Relaxed structures: KMg4Sb3

One point defect at a time was put into KMg4Sb3: Sb-on-Mg antisite; K vacancy; Sb vacancy (8-fold site). The perfect cell has 32 atoms. Its lattice was held, and the atoms relaxed.

KMg4Sb3 (P4/mmm), relaxed in r2SCAN+D3(BJ):
{"group": "P4/mmm", "cell": {"a": 4.66, "c": 10.973}, "sites": [["K", "1a", 0, 0, 0], ["Mg", "4i", 0, 0.5, 0.3344], ["Sb", "1b", 0, 0, 0.5], ["Sb", "2h", 0.5, 0.5, 0.1926]]}

A neutral Sb-on-Mg antisite in KMg4Sb3 (P4/mmm), 32-atom cell, relaxed in r2SCAN:
32
Lattice="0 9.3956 0 -9.3956 0 0 4.6978 4.6978 11.1299" pbc="T T T"
Sb -6.814 2.349 1.996
Sb -2.581 2.349 1.996
Sb -7.074 7.047 2.214
Sb -2.321 7.047 2.214
Sb 0 2.349 3.362
Mg -7.097 4.677 3.738
Mg -2.298 4.677 3.738
Mg -4.698 7.047 3.72
Mg -7.097 9.416 3.738
Mg -2.298 9.416 3.738
Mg 0 7.047 3.819
Mg -4.698 2.349 3.897
Sb -4.698 4.7 5.576
Sb -4.698 9.393 5.576
Sb 0 4.784 5.677
Sb 0 9.309 5.677
Mg 0 11.745 7.34
Mg -2.346 4.712 7.43
Mg 2.346 4.712 7.43
Mg -4.698 7.047 7.417
Mg -2.346 9.381 7.43
Mg 2.346 9.381 7.43
Mg -4.698 11.745 7.43
Mg 0 7.047 7.543
Sb -2.405 7.047 9.015
Sb 2.405 7.047 9.015
Sb -2.337 11.745 8.951
Sb 2.337 11.745 8.951
K 0 9.538 11.047
K 0 13.951 11.047
K -4.698 9.495 11.094
K -4.698 13.994 11.094

A neutral Sb-on-Mg antisite in KMg4Sb3 (P4/mmm), 32-atom cell, relaxed in PBEsol:
32
Lattice="0 9.3376 0 -9.3376 0 0 4.6688 4.6688 10.9683" pbc="T T T"
Sb -6.803 2.334 1.91
Sb -2.534 2.334 1.91
Sb -7.023 7.003 2.095
Sb -2.315 7.003 2.095
Sb 0 2.334 3.373
Mg -4.669 7.003 3.643
Mg -7.038 4.656 3.654
Mg -2.3 4.656 3.654
Mg 0 7.003 3.707
Mg -7.038 9.351 3.654
Mg -2.3 9.351 3.654
Mg -4.669 2.334 3.796
Sb -4.669 4.676 5.496
Sb -4.669 9.33 5.496
Sb 0 4.751 5.573
Sb 0 9.256 5.573
Mg -2.333 4.685 7.344
Mg 2.333 4.685 7.344
Mg -4.669 7.003 7.341
Mg -2.333 9.321 7.344
Mg 2.333 9.321 7.344
Mg -4.669 11.672 7.336
Mg 0 11.672 7.255
Mg 0 7.003 7.463
Sb -2.322 11.672 8.887
Sb 2.322 11.672 8.887
Sb -2.388 7.003 8.967
Sb 2.388 7.003 8.967
K -4.669 9.43 10.944
K 0 9.484 10.888
K -4.669 13.914 10.944
K 0 13.86 10.888

A neutral Sb-on-Mg antisite in KMg4Sb3 (P4/mmm), 32-atom cell, relaxed in r2SCAN+D3(BJ):
32
Lattice="0 9.3191 0 -9.3191 0 0 4.6596 4.6596 10.9732" pbc="T T T"
Sb -6.747 2.33 1.92
Sb -2.572 2.33 1.92
Sb -7.016 6.989 2.141
Sb -2.303 6.989 2.141
Sb 0 2.33 3.281
Mg -7.041 4.636 3.671
Mg -2.278 4.636 3.671
Mg -4.66 6.989 3.655
Mg 0 6.989 3.748
Mg -7.041 9.343 3.671
Mg -2.278 9.343 3.671
Mg -4.66 2.33 3.831
Sb -4.66 4.664 5.498
Sb -4.66 9.315 5.498
Sb 0 4.745 5.597
Sb 0 9.234 5.597
Mg 0 11.649 7.249
Mg -2.328 4.674 7.34
Mg 2.328 4.674 7.34
Mg -4.66 6.989 7.325
Mg -2.328 9.304 7.34
Mg 2.328 9.304 7.34
Mg -4.66 11.649 7.339
Mg 0 6.989 7.46
Sb -2.388 6.989 8.933
Sb 2.388 6.989 8.933
Sb -2.318 11.649 8.866
Sb 2.318 11.649 8.866
K -4.66 9.42 10.943
K 0 9.471 10.895
K 0 13.826 10.895
K -4.66 13.878 10.943

A neutral K vacancy in KMg4Sb3 (P4/mmm), 32-atom cell, relaxed in r2SCAN:
{"group": "I4/mmm", "cell": {"a": 9.396, "c": 22.26}, "sites": [["K", "2b", 0, 0, 0.5], ["K", "4c", 0, 0.5, 0], ["Mg", "16n", 0, 0.2473, 0.3297], ["Mg", "16n", 0, 0.2509, 0.1643], ["Sb", "4d", 0, 0.5, 0.25], ["Sb", "4e", 0, 0, 0.2458], ["Sb", "16m", 0.2456, 0.2456, 0.4019]]}

A neutral K vacancy in KMg4Sb3 (P4/mmm), 32-atom cell, relaxed in PBEsol:
{"group": "I4/mmm", "cell": {"a": 9.338, "c": 21.937}, "sites": [["K", "2b", 0, 0, 0.5], ["K", "4c", 0, 0.5, 0], ["Mg", "16n", 0, 0.2469, 0.331], ["Mg", "16n", 0, 0.2511, 0.1629], ["Sb", "4d", 0, 0.5, 0.25], ["Sb", "4e", 0, 0, 0.2455], ["Sb", "16m", 0.2454, 0.2454, 0.4058]]}

A neutral K vacancy in KMg4Sb3 (P4/mmm), 32-atom cell, relaxed in r2SCAN+D3(BJ):
{"group": "I4/mmm", "cell": {"a": 9.319, "c": 21.946}, "sites": [["K", "2b", 0, 0, 0.5], ["K", "4c", 0, 0.5, 0], ["Mg", "16n", 0, 0.2473, 0.3308], ["Mg", "16n", 0, 0.2507, 0.1634], ["Sb", "4d", 0, 0.5, 0.25], ["Sb", "4e", 0, 0, 0.246], ["Sb", "16m", 0.2458, 0.2458, 0.4044]]}

A neutral Sb vacancy (8-fold site) in KMg4Sb3 (P4/mmm), 32-atom cell, spin-polarized, relaxed in r2SCAN:
{"group": "I4/mmm", "cell": {"a": 9.396, "c": 22.26}, "sites": [["K", "4d", 0, 0.5, 0.25], ["K", "4e", 0, 0, 0.2445], ["Mg", "16n", 0, 0.2434, 0.0756], ["Mg", "16n", 0, 0.2515, 0.4177], ["Sb", "2b", 0, 0, 0.5], ["Sb", "4c", 0, 0.5, 0], ["Sb", "16m", 0.2456, 0.2456, 0.1493]]}

A neutral Sb vacancy (8-fold site) in KMg4Sb3 (P4/mmm), 32-atom cell, spin-polarized, relaxed in PBEsol:
{"group": "I4/mmm", "cell": {"a": 9.338, "c": 21.937}, "sites": [["K", "4d", 0, 0.5, 0.25], ["K", "4e", 0, 0, 0.2452], ["Mg", "16n", 0, 0.2419, 0.0762], ["Mg", "16n", 0, 0.2518, 0.4165], ["Sb", "2b", 0, 0, 0.5], ["Sb", "4c", 0, 0.5, 0], ["Sb", "16m", 0.245, 0.245, 0.1526]]}

A neutral Sb vacancy (8-fold site) in KMg4Sb3 (P4/mmm), 32-atom cell, spin-polarized, relaxed in r2SCAN+D3(BJ):
{"group": "I4/mmm", "cell": {"a": 9.319, "c": 21.946}, "sites": [["K", "4d", 0, 0.5, 0.25], ["K", "4e", 0, 0, 0.246], ["Mg", "16n", 0, 0.2425, 0.076], ["Mg", "16n", 0, 0.2517, 0.4169], ["Sb", "2b", 0, 0, 0.5], ["Sb", "4c", 0, 0.5, 0], ["Sb", "16m", 0.2453, 0.2453, 0.1513]]}
